Relaxed structures from a DFT study of interstitial Pd in HfO2 (Pca21)

They can include metastable forms and reference structures, such as a clean host or a free molecule. Learned potentials proposed many of the starting structures, and made any amorphous part.

A periodic cell (Hf32O64Pd, charge +3, atomic moments summing to 0.9 μB), relaxed in r2SCAN:
97
Lattice="10.4923 0 0 5.2462 -10.0601 0 5.2462 0 -10.1175" pbc="T T T"
Hf 10.653 -8.888 -10.102
Hf 13.246 -5.984 -10.099
Hf 13.431 -1.217 -10.067
Hf 16.446 -8.848 -9.961
Pd 13.807 -8.712 -9.867
O 12.444 -9.891 -8.984
O 9.79 -0.014 -9.041
O 14.521 -4.814 -8.852
O 15.014 -0.126 -8.912
O 17.703 -9.961 -8.836
O 11.883 -5.178 -8.824
O 17.153 -5.207 -8.837
O 9.285 -4.807 -8.841
O 8.608 -7.223 -8.407
O 6.033 -2.79 -8.43
O 11.237 -2.786 -8.36
O 11.186 -7.851 -8.265
O 13.767 -7.146 -8.297
O 8.589 -2.198 -8.313
O 13.844 -2.239 -8.257
O 16.515 -7.82 -8.175
Hf 10.276 -6.188 -7.586
Hf 15.561 -6.152 -7.565
Hf 7.689 -3.872 -7.577
Hf 12.907 -3.852 -7.54
Hf 10.312 -1.264 -7.474
Hf 5.059 -1.361 -7.424
Hf 12.843 -8.681 -7.27
Hf 18.288 -8.696 -7.316
O 14.243 -9.915 -6.38
O 6.38 -0.123 -6.366
O 9.023 -9.977 -6.311
O 6.43 -5.232 -6.291
O 11.656 -5.243 -6.298
O 9.039 -4.862 -6.294
O 14.31 -4.843 -6.312
O 11.633 -0.142 -6.343
O 9.577 -7.347 -5.921
O 14.863 -7.288 -5.883
O 7.029 -2.798 -5.872
O 12.302 -2.857 -5.805
O 9.694 -2.222 -5.767
O 4.439 -2.254 -5.686
O 7.052 -7.862 -5.603
O 12.238 -7.817 -5.593
Hf 15.806 -8.899 -5.066
Hf 7.972 -1.198 -5.06
Hf 10.54 -8.918 -5.011
Hf 8.01 -6.172 -4.979
Hf 13.272 -6.154 -5.003
Hf 5.397 -3.893 -4.994
Hf 10.611 -3.89 -5.021
Hf 13.205 -1.227 -5.035
O 9.187 -9.898 -3.813
O 14.451 -9.887 -3.824
O 11.851 -5.252 -3.773
O 6.633 -5.216 -3.756
O 9.265 -4.889 -3.77
O 14.491 -4.861 -3.788
O 6.578 -0.225 -3.823
O 11.808 -0.234 -3.831
O 13.824 -7.219 -3.278
O 11.181 -2.868 -3.268
O 8.547 -2.186 -3.294
O 11.132 -7.954 -3.199
O 5.888 -7.921 -3.225
O 8.579 -7.242 -3.236
O 5.947 -2.868 -3.233
O 3.301 -2.197 -3.247
Hf 7.617 -8.952 -2.658
Hf 12.946 -8.922 -2.583
Hf 12.921 -3.874 -2.553
Hf 5.058 -6.224 -2.501
Hf 10.328 -6.248 -2.518
Hf 7.693 -3.825 -2.502
Hf 5.063 -1.177 -2.526
Hf 10.296 -1.173 -2.535
O 8.913 -10.026 -1.393
O 14.319 -9.854 -1.257
O 11.686 -5.262 -1.251
O 9.107 -4.879 -1.275
O 3.844 -4.824 -1.28
O 1.15 -0.154 -1.271
O 6.464 -5.2 -1.248
O 6.497 -0.217 -1.245
O 12.54 -7.783 -0.854
O 7.186 -7.758 -0.779
O 12.398 -2.926 -0.77
O 4.548 -2.22 -0.774
O 9.797 -2.24 -0.807
O 4.601 -7.165 -0.703
O 7.209 -2.882 -0.687
O 9.822 -7.31 -0.557
Hf 13.337 -6.127 -0.013
Hf 10.672 -3.882 -0.025
Hf 5.433 -3.836 -0.002
Hf 2.836 -1.379 -0.016

A periodic cell (Hf32O64Pd), relaxed in r2SCAN:
97
Lattice="10.4923 0 0 5.2462 -10.0601 0 5.2462 0 -10.1175" pbc="T T T"
Hf 10.649 -8.894 -10.105
Hf 13.266 -6.194 -10.079
Hf 10.682 -3.843 -10.11
Hf 15.92 -3.839 -10.066
Hf 8.001 -1.195 -10.113
Hf 13.298 -1.178 -10.1
Pd 16.164 -6.632 -9.615
O 17.349 -4.975 -8.951
O 14.492 -9.874 -8.858
O 6.636 -0.184 -8.851
O 11.87 -0.179 -8.871
O 19.75 -9.857 -8.847
O 11.914 -5.212 -8.844
O 9.37 -4.855 -8.843
O 14.478 -4.725 -8.739
O 11.155 -7.902 -8.286
O 8.535 -7.181 -8.293
O 13.733 -7.189 -8.253
O 5.946 -2.792 -8.287
O 11.193 -2.838 -8.292
O 8.577 -2.157 -8.311
O 13.787 -2.119 -8.27
O 16.34 -8.023 -7.889
Hf 12.903 -8.903 -7.572
Hf 10.327 -6.202 -7.565
Hf 12.922 -3.83 -7.565
Hf 10.314 -1.157 -7.57
Hf 5.046 -1.149 -7.571
Hf 18.17 -8.873 -7.549
Hf 7.715 -3.791 -7.54
Hf 15.389 -6.229 -7.336
O 9.066 -9.855 -6.3
O 14.316 -9.861 -6.318
O 6.402 -5.195 -6.344
O 11.659 -5.197 -6.318
O 9.053 -4.83 -6.316
O 6.442 -0.183 -6.315
O 11.714 -0.233 -6.298
O 14.229 -4.859 -6.224
O 12.383 -7.885 -5.774
O 9.776 -7.188 -5.768
O 4.52 -2.172 -5.767
O 9.753 -2.166 -5.793
O 7.183 -7.911 -5.684
O 7.14 -2.842 -5.734
O 12.388 -2.848 -5.747
O 14.968 -7.204 -5.591
Hf 8.024 -6.194 -5.062
Hf 10.643 -3.831 -5.057
Hf 10.642 -8.881 -5.045
Hf 15.932 -8.913 -5.039
Hf 13.202 -6.22 -4.961
Hf 5.395 -3.839 -5.025
Hf 8.03 -1.156 -5.033
Hf 13.273 -1.163 -5.04
O 9.28 -9.855 -3.776
O 14.528 -9.869 -3.788
O 6.646 -5.212 -3.798
O 11.859 -5.187 -3.804
O 9.259 -4.815 -3.784
O 14.51 -4.832 -3.762
O 6.641 -0.184 -3.795
O 11.912 -0.166 -3.77
O 11.214 -7.853 -3.277
O 8.554 -7.182 -3.3
O 11.19 -2.83 -3.264
O 3.33 -2.169 -3.254
O 5.942 -7.891 -3.213
O 13.787 -7.165 -3.154
O 5.95 -2.879 -3.223
O 8.565 -2.164 -3.232
Hf 10.29 -6.185 -2.563
Hf 12.942 -8.885 -2.514
Hf 7.704 -8.842 -2.499
Hf 5.09 -6.186 -2.534
Hf 7.707 -3.86 -2.509
Hf 12.929 -3.851 -2.528
Hf 5.052 -1.201 -2.548
Hf 10.322 -1.166 -2.508
O 9.052 -9.947 -1.276
O 14.326 -9.874 -1.26
O 6.478 -5.226 -1.261
O 11.735 -5.176 -1.345
O 3.879 -4.787 -1.26
O 1.199 -0.171 -1.255
O 6.46 -0.247 -1.297
O 9.092 -4.875 -1.23
O 9.615 -7.413 -0.95
O 1.892 -2.822 -0.763
O 12.458 -7.964 -0.707
O 7.136 -7.884 -0.679
O 4.581 -7.185 -0.718
O 7.186 -2.87 -0.699
O 4.547 -2.16 -0.696
O 9.779 -2.166 -0.707
Hf 10.606 -9.088 -0.056
Hf 13.417 -6.174 -0.011

A periodic cell (Hf32O64Pd, charge -1, atomic moments summing to 0.9 μB), relaxed in r2SCAN:
97
Lattice="10.4923 0 0 5.2462 -10.0601 0 5.2462 0 -10.1175" pbc="T T T"
Hf 15.952 -8.899 -10.1
Pd 13.133 -8.374 -10.066
Hf 18.521 -6.208 -10.094
Hf 10.574 -3.789 -10.059
Hf 15.925 -3.841 -10.106
Hf 8.02 -1.164 -10.079
Hf 13.279 -1.174 -10.09
Hf 10.586 -8.955 -9.979
O 14.492 -4.795 -8.852
O 14.605 -9.999 -8.85
O 19.743 -9.915 -8.797
O 11.848 -5.209 -8.821
O 17.125 -5.246 -8.849
O 9.244 -4.855 -8.826
O 11.921 -0.187 -8.846
O 6.568 -0.384 -8.745
O 16.405 -7.911 -8.292
O 8.532 -7.208 -8.288
O 5.913 -2.935 -8.254
O 11.194 -2.869 -8.263
O 8.575 -2.244 -8.315
O 13.794 -2.188 -8.257
O 11.061 -7.98 -8.122
O 13.765 -7.107 -8.124
Hf 18.181 -8.9 -7.564
Hf 10.297 -6.208 -7.558
Hf 15.528 -6.217 -7.574
Hf 7.668 -3.888 -7.563
Hf 12.868 -8.898 -7.52
Hf 12.93 -3.872 -7.529
Hf 5.053 -1.23 -7.525
Hf 10.314 -1.218 -7.545
O 9.056 -9.898 -6.303
O 14.286 -9.917 -6.327
O 6.438 -5.246 -6.296
O 11.689 -5.231 -6.295
O 9.065 -4.853 -6.309
O 14.323 -4.843 -6.282
O 6.414 -0.192 -6.253
O 11.696 -0.228 -6.333
O 7.156 -7.914 -5.804
O 9.782 -7.2 -5.798
O 15.027 -7.223 -5.774
O 7.157 -2.874 -5.761
O 12.406 -7.899 -5.677
O 12.395 -2.877 -5.747
O 4.53 -2.217 -5.733
O 9.77 -2.196 -5.737
Hf 15.873 -8.928 -5.115
Hf 8.041 -6.226 -5.06
Hf 10.638 -8.86 -5.018
Hf 13.334 -6.23 -4.99
Hf 5.411 -3.904 -5.012
Hf 10.659 -3.877 -5.019
Hf 8.011 -1.186 -5.029
Hf 13.287 -1.202 -5.039
O 9.282 -9.915 -3.812
O 14.52 -9.888 -3.795
O 11.926 -5.231 -3.771
O 9.285 -4.857 -3.786
O 6.654 -0.191 -3.762
O 11.884 -0.24 -3.809
O 6.711 -5.24 -3.749
O 14.58 -4.881 -3.743
O 16.403 -7.937 -3.44
O 8.722 -7.309 -3.43
O 5.962 -2.837 -3.263
O 11.231 -7.892 -3.202
O 13.872 -7.214 -3.166
O 11.189 -2.88 -3.209
O 3.328 -2.203 -3.238
O 8.572 -2.155 -3.219
Hf 7.658 -8.851 -2.642
Hf 12.962 -8.898 -2.517
Hf 10.323 -6.211 -2.521
Hf 12.973 -3.892 -2.502
Hf 7.67 -3.812 -2.522
Hf 5.069 -1.164 -2.529
Hf 10.328 -1.171 -2.514
Hf 5.234 -6.315 -2.399
O 7.069 -7.185 -1.524
O 9.089 -9.892 -1.321
O 11.701 -5.22 -1.254
O 9.095 -4.762 -1.292
O 6.455 -0.196 -1.253
O 1.174 -0.127 -1.268
O 14.311 -9.882 -1.244
O 6.37 -4.962 -1.229
O 3.809 -4.874 -1.223
O 12.432 -7.908 -0.69
O 9.817 -7.147 -0.696
O 1.91 -2.851 -0.702
O 7.158 -2.805 -0.677
O 4.508 -2.16 -0.736
O 9.807 -2.146 -0.674
O 4.591 -7.222 -0.601
Hf 7.975 -5.944 -0.012

A periodic cell (Hf32O64Pd, charge -1, atomic moments summing to 0.9 μB), relaxed in r2SCAN:
97
Lattice="10.4923 0 0 5.2462 -10.0601 0 5.2462 0 -10.1175" pbc="T T T"
Hf 15.878 -9.125 -10.073
Hf 10.654 -8.887 -10.09
Hf 13.364 -6.206 -10.06
Hf 18.654 -6.167 -10.083
Hf 10.716 -3.864 -10.116
Hf 15.926 -3.84 -10.088
Hf 8.002 -1.209 -10.083
Hf 13.329 -1.181 -10.114
O 11.936 -5.217 -8.86
O 17.273 -5.039 -8.86
O 9.354 -4.839 -8.861
O 11.878 -0.246 -8.852
O 14.492 -9.88 -8.807
O 19.751 -9.848 -8.832
O 14.482 -4.676 -8.779
O 6.646 -0.181 -8.825
O 8.57 -7.168 -8.281
O 11.204 -2.863 -8.27
O 5.971 -2.779 -8.298
O 8.601 -2.152 -8.282
O 13.814 -2.109 -8.271
O 11.169 -7.911 -8.249
O 13.757 -7.161 -8.205
O 16.416 -8.025 -8.091
Hf 18.191 -8.878 -7.563
Hf 10.372 -6.185 -7.585
Hf 15.536 -6.201 -7.568
Hf 12.96 -3.829 -7.573
Hf 5.069 -1.14 -7.555
Hf 12.928 -8.887 -7.546
Hf 7.73 -3.792 -7.548
Hf 10.337 -1.175 -7.533
O 6.457 -5.18 -6.353
O 9.123 -4.797 -6.355
O 14.339 -9.862 -6.295
O 9.088 -9.84 -6.276
O 11.734 -5.195 -6.337
O 14.335 -4.837 -6.293
O 6.46 -0.167 -6.295
O 11.732 -0.199 -6.287
O 7.189 -7.872 -5.777
O 12.429 -7.883 -5.751
O 9.83 -7.159 -5.802
O 12.438 -2.825 -5.751
O 4.56 -2.152 -5.757
O 9.798 -2.155 -5.757
O 15.057 -7.19 -5.716
O 7.178 -2.832 -5.739
Hf 8.039 -6.159 -5.147
Hf 5.423 -3.847 -5.054
Hf 10.708 -3.831 -5.067
Hf 10.666 -8.853 -5.031
Hf 15.979 -8.864 -5.015
Hf 13.311 -6.206 -5.042
Hf 8.062 -1.145 -5.015
Hf 13.302 -1.132 -5.002
O 14.577 -9.851 -3.776
O 6.674 -5.201 -3.824
O 11.918 -5.191 -3.838
O 9.272 -4.777 -3.835
O 14.545 -4.828 -3.786
O 6.692 -0.166 -3.781
O 9.348 -9.853 -3.738
O 11.967 -0.143 -3.75
O 8.57 -7.182 -3.491
O 11.265 -7.838 -3.275
O 11.227 -2.826 -3.264
O 6.01 -7.865 -3.187
O 13.857 -7.184 -3.223
O 5.975 -2.864 -3.235
O 3.363 -2.174 -3.243
O 8.598 -2.138 -3.212
Hf 10.254 -6.189 -2.641
Hf 12.977 -8.871 -2.518
Hf 5.116 -6.178 -2.526
Hf 12.962 -3.858 -2.542
Hf 7.724 -3.849 -2.536
Hf 5.083 -1.2 -2.514
Hf 10.383 -1.135 -2.514
Hf 7.818 -8.732 -2.381
O 11.745 -5.139 -1.351
O 14.356 -9.869 -1.258
O 9.359 -7.576 -1.307
O 6.506 -5.212 -1.286
O 3.888 -4.805 -1.269
O 9.113 -4.849 -1.288
O 6.492 -0.236 -1.28
O 9.061 -10.025 -1.224
O 1.22 -0.157 -1.23
O 12.527 -7.968 -0.676
O 4.58 -7.176 -0.712
O 7.211 -2.867 -0.701
O 1.924 -2.837 -0.747
O 4.574 -2.192 -0.673
O 9.816 -2.155 -0.702
O 7.098 -7.874 -0.586
Pd 10.826 -6.713 -0.01

A periodic cell (Hf32O64Pd, charge -2), relaxed in r2SCAN:
97
Lattice="10.4923 0 0 5.2462 -10.0601 0 5.2462 0 -10.1175" pbc="T T T"
Hf 10.616 -3.904 -10.113
Hf 13.265 -1.152 -10.104
Hf 18.424 -6.374 -10.01
O 14.524 -9.877 -8.938
O 19.771 -9.903 -8.914
O 16.723 -7.438 -8.896
O 11.89 -5.224 -8.869
O 17.222 -5.018 -8.906
O 14.486 -4.751 -8.935
O 9.293 -4.886 -8.832
O 6.636 -0.235 -8.849
O 11.869 -0.103 -8.825
O 8.612 -2.215 -8.393
O 11.135 -7.915 -8.276
O 13.777 -7.134 -8.35
O 11.189 -2.87 -8.287
O 5.916 -2.834 -8.289
O 13.764 -2.16 -8.3
O 8.554 -7.2 -8.126
Hf 15.689 -5.982 -7.771
Hf 12.83 -8.907 -7.603
Hf 10.328 -6.202 -7.575
Hf 12.921 -3.874 -7.585
Hf 7.756 -3.809 -7.597
Hf 5.018 -1.156 -7.598
Hf 10.317 -1.154 -7.533
Hf 18.001 -8.828 -7.429
Pd 15.288 -8.309 -7.055
O 8.769 -0.177 -6.515
O 6.509 -5.262 -6.362
O 14.384 -4.95 -6.36
O 9.008 -9.869 -6.349
O 11.728 -5.238 -6.339
O 9.107 -4.819 -6.322
O 6.307 -0.147 -6.33
O 11.742 -0.376 -6.207
O 7.13 -2.891 -5.799
O 4.518 -2.214 -5.77
O 12.499 -7.917 -5.717
O 9.854 -7.144 -5.715
O 12.455 -2.941 -5.742
O 9.783 -2.245 -5.75
O 7.33 -7.95 -5.504
Hf 10.608 -8.885 -5.057
Hf 5.399 -3.927 -5.063
Hf 10.694 -3.885 -5.06
Hf 13.343 -6.224 -4.965
Hf 8.08 -6.15 -5.029
Hf 7.98 -1.253 -5.037
Hf 13.277 -1.193 -5.044
Hf 16.053 -8.737 -4.77
O 15.289 -6.828 -4.664
O 14.522 -9.865 -3.872
O 9.28 -9.887 -3.813
O 6.681 -5.175 -3.8
O 11.903 -5.243 -3.792
O 9.295 -4.839 -3.798
O 14.444 -4.674 -3.751
O 6.62 -0.23 -3.826
O 11.946 -0.17 -3.707
O 11.133 -7.942 -3.252
O 5.958 -2.856 -3.284
O 8.541 -7.165 -3.207
O 11.19 -2.866 -3.236
O 8.577 -2.177 -3.218
O 3.294 -2.145 -3.19
O 13.62 -7.122 -3.017
O 5.955 -7.984 -2.81
Hf 12.921 -8.935 -2.586
Hf 4.967 -6.221 -2.563
Hf 5.057 -1.213 -2.552
Hf 10.322 -6.215 -2.538
Hf 7.68 -3.856 -2.498
Hf 12.941 -3.875 -2.491
Hf 10.33 -1.161 -2.542
Hf 7.761 -8.872 -2.433
O 9.116 -9.911 -1.289
O 14.328 -9.885 -1.322
O 6.417 -5.244 -1.286
O 11.65 -5.24 -1.25
O 9.071 -4.842 -1.295
O 6.465 -0.254 -1.28
O 3.78 -4.887 -1.229
O 1.227 -0.235 -1.234
O 12.433 -7.993 -0.859
O 9.729 -7.246 -0.813
O 4.533 -2.216 -0.753
O 7.15 -2.879 -0.696
O 1.897 -2.843 -0.724
O 9.757 -2.143 -0.731
O 7.217 -7.968 -0.561
O 4.495 -7.206 -0.589
Hf 10.694 -8.886 -0.079
Hf 5.396 -8.909 -0.023
Hf 8.02 -6.206 -0.02
Hf 10.669 -3.793 -0.043
Hf 2.808 -1.167 -0.005

A periodic cell (Hf32O64Pd, charge -2), relaxed in r2SCAN:
97
Lattice="10.4923 0 0 5.2462 -10.0601 0 5.2462 0 -10.1175" pbc="T T T"
Hf 10.658 -8.922 -10.076
Hf 15.906 -8.901 -10.085
Hf 13.242 -6.189 -10.114
Hf 18.531 -6.215 -10.102
Hf 10.64 -3.807 -10.093
Hf 13.333 -1.198 -10.056
O 14.533 -9.884 -8.854
O 17.119 -5.263 -8.885
O 9.28 -4.881 -8.889
O 14.505 -4.852 -8.877
O 19.83 -9.896 -8.806
O 11.894 -5.206 -8.832
O 6.717 -0.179 -8.833
O 11.928 -0.184 -8.84
O 16.374 -2.922 -8.499
O 8.754 -2.301 -8.549
O 11.206 -7.855 -8.333
O 16.428 -7.906 -8.276
O 8.564 -7.226 -8.312
O 13.801 -7.178 -8.292
O 11.241 -2.848 -8.272
O 13.866 -2.175 -8.23
Hf 7.639 -3.784 -7.7
Hf 18.216 -8.908 -7.557
Hf 12.913 -8.832 -7.571
Hf 10.309 -6.181 -7.604
Hf 15.565 -6.191 -7.593
Hf 12.961 -3.858 -7.583
Hf 10.31 -1.177 -7.587
Hf 5.25 -1.262 -7.461
O 7.113 -1.985 -6.748
O 14.332 -9.797 -6.358
O 6.407 -5.193 -6.352
O 9.109 -4.865 -6.405
O 9.036 -9.909 -6.289
O 11.574 -9.935 -6.292
O 11.7 -5.222 -6.32
O 14.312 -4.846 -6.323
O 11.691 -0.187 -6.326
O 7.149 -7.876 -5.758
O 9.734 -7.191 -5.826
O 15.039 -7.181 -5.753
O 9.824 -2.123 -5.776
O 12.398 -7.813 -5.73
O 12.435 -2.879 -5.75
O 4.624 -2.186 -5.657
Hf 15.911 -8.87 -5.064
Pd 7.917 -3.335 -5.118
Hf 7.93 -0.939 -5.069
Hf 10.548 -8.792 -5
Hf 8.014 -6.153 -5.02
Hf 13.285 -6.185 -5.043
Hf 10.687 -3.877 -5.038
Hf 13.273 -1.181 -5.048
Hf 5.386 -3.926 -4.925
O 9.228 -9.882 -3.777
O 14.476 -9.813 -3.803
O 11.94 -5.206 -3.793
O 9.412 -5.034 -3.799
O 6.574 -0.18 -3.765
O 11.867 -0.221 -3.808
O 6.547 -5.456 -3.681
O 14.502 -4.88 -3.746
O 8.576 -7.287 -3.262
O 5.891 -7.98 -3.196
O 11.194 -7.901 -3.207
O 13.788 -7.212 -3.2
O 11.139 -2.881 -3.232
O 3.273 -2.165 -3.236
O 5.783 -2.966 -3.03
O 8.506 -2.019 -3.011
Hf 7.654 -8.913 -2.523
Hf 12.932 -8.905 -2.486
Hf 5.047 -6.253 -2.472
Hf 10.325 -6.257 -2.474
Hf 12.939 -3.863 -2.517
Hf 7.615 -3.843 -2.55
Hf 5.046 -1.173 -2.513
Hf 10.272 -1.174 -2.52
O 9.066 -9.864 -1.262
O 11.701 -5.247 -1.284
O 3.808 -4.854 -1.253
O 9.036 -4.865 -1.295
O 14.325 -9.849 -1.224
O 6.413 -5.206 -1.207
O 1.191 -0.206 -1.25
O 6.441 -0.188 -1.246
O 1.907 -2.872 -0.755
O 4.536 -2.148 -0.759
O 7.15 -7.885 -0.725
O 12.386 -7.891 -0.705
O 4.529 -7.23 -0.672
O 9.764 -7.21 -0.666
O 9.795 -2.165 -0.699
O 7.162 -2.853 -0.629
Hf 10.619 -3.89 -0.072
Hf 2.797 -1.183 -0.016

A periodic cell (Hf32O64Pd, charge -4), relaxed in r2SCAN:
97
Lattice="10.4923 0 0 5.2462 -10.0601 0 5.2462 0 -10.1175" pbc="T T T"
Hf 13.255 -6.547 -9.839
O 9.68 -0.286 -9.262
O 17.321 -10.041 -8.929
O 19.919 -9.852 -8.928
O 11.913 -5.136 -8.871
O 9.266 -4.844 -8.883
O 6.718 -0.126 -8.868
O 11.52 -7.585 -8.809
O 17.132 -5.29 -8.829
O 14.484 -4.906 -8.835
Pd 14.838 -8.209 -8.461
O 5.935 -2.905 -8.304
O 11.231 -2.807 -8.35
O 8.545 -2.202 -8.301
O 13.834 -2.142 -8.308
O 8.665 -7.217 -8.225
Hf 18.285 -8.912 -7.559
Hf 7.736 -3.906 -7.618
Hf 12.948 -3.865 -7.615
Hf 5.131 -1.173 -7.638
Hf 10.361 -1.176 -7.621
Hf 10.441 -6.327 -7.469
Hf 15.497 -6.071 -7.366
Hf 12.56 -8.661 -7.334
O 16.565 -7.889 -7.25
O 13.346 -6.749 -7.103
O 14.336 -9.843 -6.451
O 9.128 -9.905 -6.399
O 9.116 -4.824 -6.355
O 11.788 -0.255 -6.392
O 6.543 -5.197 -6.28
O 11.684 -5.112 -6.296
O 14.416 -4.619 -6.271
O 6.488 -0.267 -6.322
O 7.195 -2.855 -5.791
O 12.398 -2.84 -5.795
O 9.787 -2.151 -5.785
O 4.59 -2.114 -5.758
O 9.889 -7.01 -5.522
O 15.179 -6.954 -5.355
O 7.455 -8.085 -5.309
Hf 15.988 -8.803 -5.184
Hf 10.655 -8.85 -5.093
O 12.562 -8.118 -5.116
Hf 10.643 -3.826 -5.061
Hf 13.287 -1.175 -5.122
Hf 8.053 -1.124 -5.125
Hf 8.06 -6.159 -5.014
Hf 13.291 -6.193 -5.048
Hf 5.46 -3.808 -5.036
O 9.239 -9.885 -3.901
O 14.514 -9.838 -3.904
O 6.593 -0.25 -3.853
O 11.827 -0.244 -3.884
O 6.65 -5.213 -3.781
O 11.876 -5.212 -3.792
O 9.228 -4.764 -3.822
O 14.499 -4.785 -3.778
O 5.959 -2.862 -3.262
O 3.287 -2.183 -3.317
O 8.559 -2.14 -3.253
O 5.853 -7.963 -3.215
O 8.545 -7.088 -3.2
O 11.179 -2.868 -3.229
O 13.737 -7.082 -3.076
O 11.059 -8.007 -2.971
Hf 7.671 -8.851 -2.743
Hf 12.938 -8.866 -2.689
Hf 5.058 -6.202 -2.56
Hf 5.043 -1.198 -2.629
Hf 10.297 -1.151 -2.594
Hf 10.262 -6.139 -2.534
Hf 7.692 -3.861 -2.465
Hf 12.944 -3.863 -2.516
O 9.033 -9.889 -1.453
O 14.331 -9.837 -1.366
O 6.518 -0.308 -1.384
O 6.345 -5.117 -1.329
O 3.786 -4.878 -1.271
O 9.14 -4.731 -1.295
O 1.241 -0.233 -1.343
O 11.707 -5.234 -1.249
O 7.173 -7.885 -0.981
O 9.714 -7.116 -0.861
O 4.488 -2.272 -0.891
O 12.415 -7.906 -0.668
O 4.54 -7.206 -0.73
O 1.91 -2.896 -0.691
O 7.184 -2.832 -0.689
O 9.816 -2.129 -0.71
Hf 10.611 -8.888 -0.441
Hf 5.505 -8.891 -0.149
Hf 13.311 -6.216 -0.002
Hf 5.402 -3.875 -0.013
Hf 10.622 -3.901 -0.008
Hf 2.814 -1.178 -0.024
Hf 8.061 -1.117 -0.038

A periodic cell (Hf32O64Pd, charge -4, atomic moments summing to 1.5 μB), relaxed in r2SCAN:
97
Lattice="10.4923 0 0 5.2462 -10.0601 0 5.2462 0 -10.1175" pbc="T T T"
Hf 13.293 -6.66 -9.627
O 9.73 -0.355 -9.292
O 17.349 -10.047 -8.919
O 19.926 -9.855 -8.904
O 11.867 -5.164 -8.88
O 14.479 -4.884 -8.872
O 9.272 -4.841 -8.888
O 17.141 -5.269 -8.839
O 6.733 -0.142 -8.84
O 11.382 -7.637 -8.676
Pd 14.966 -8.337 -8.384
O 11.24 -2.824 -8.357
O 8.62 -7.213 -8.274
O 5.931 -2.898 -8.301
O 8.553 -2.212 -8.299
O 13.832 -2.148 -8.3
Hf 18.293 -8.922 -7.559
Hf 10.345 -6.163 -7.588
Hf 7.7 -3.886 -7.615
Hf 12.955 -3.892 -7.629
Hf 5.122 -1.183 -7.626
Hf 10.373 -1.199 -7.613
Hf 15.512 -6.092 -7.385
Hf 12.624 -8.685 -7.327
O 13.36 -6.654 -7.24
O 16.639 -7.865 -7.134
O 9.138 -9.885 -6.379
O 14.317 -9.871 -6.442
O 9.107 -4.808 -6.377
O 11.789 -0.257 -6.374
O 6.554 -5.204 -6.272
O 11.656 -5.119 -6.314
O 14.429 -4.615 -6.283
O 6.469 -0.255 -6.296
O 7.186 -2.845 -5.804
O 12.406 -2.849 -5.798
O 9.787 -2.152 -5.777
O 4.583 -2.109 -5.753
O 9.846 -7.105 -5.722
O 15.141 -6.974 -5.364
O 12.499 -8.033 -5.272
O 7.456 -8.117 -5.171
Hf 16.006 -8.8 -5.147
Hf 13.289 -6.153 -5.09
Hf 10.651 -3.817 -5.054
Hf 13.283 -1.178 -5.109
Hf 8.052 -1.134 -5.104
Hf 10.632 -8.878 -5.044
Hf 8.068 -6.178 -5.029
Hf 5.46 -3.815 -5.045
O 9.245 -9.896 -3.873
O 14.51 -9.828 -3.895
O 9.235 -4.8 -3.868
O 11.83 -0.251 -3.852
O 6.649 -5.226 -3.796
O 11.883 -5.2 -3.807
O 14.498 -4.776 -3.784
O 6.619 -0.213 -3.841
O 5.973 -2.845 -3.287
O 3.288 -2.184 -3.317
O 8.567 -2.146 -3.254
O 5.833 -7.963 -3.162
O 8.568 -7.078 -3.199
O 11.179 -2.865 -3.229
O 11.075 -7.975 -3.052
O 13.721 -7.089 -3.116
Hf 7.662 -8.824 -2.712
Hf 12.944 -8.862 -2.649
Hf 5.04 -6.194 -2.56
Hf 5.05 -1.205 -2.615
Hf 10.301 -1.147 -2.577
Hf 10.265 -6.125 -2.519
Hf 7.696 -3.871 -2.475
Hf 12.947 -3.857 -2.518
O 9.02 -9.889 -1.441
O 6.336 -5.089 -1.364
O 9.223 -4.634 -1.373
O 6.517 -0.314 -1.376
O 14.331 -9.83 -1.347
O 11.725 -5.243 -1.251
O 3.781 -4.879 -1.27
O 1.233 -0.225 -1.321
O 7.174 -7.893 -0.902
O 9.686 -7.111 -0.856
O 4.483 -2.286 -0.915
O 12.405 -7.908 -0.722
O 4.529 -7.199 -0.728
O 1.914 -2.887 -0.7
O 7.189 -2.836 -0.695
O 9.83 -2.102 -0.689
Hf 10.601 -8.879 -0.449
Hf 5.493 -8.882 -0.13
Hf 13.278 -6.222 -0.024
Hf 5.416 -3.864 -0.044
Hf 10.626 -3.891 -0.019
Hf 2.807 -1.174 -0.015
Hf 8.071 -1.126 -0.03
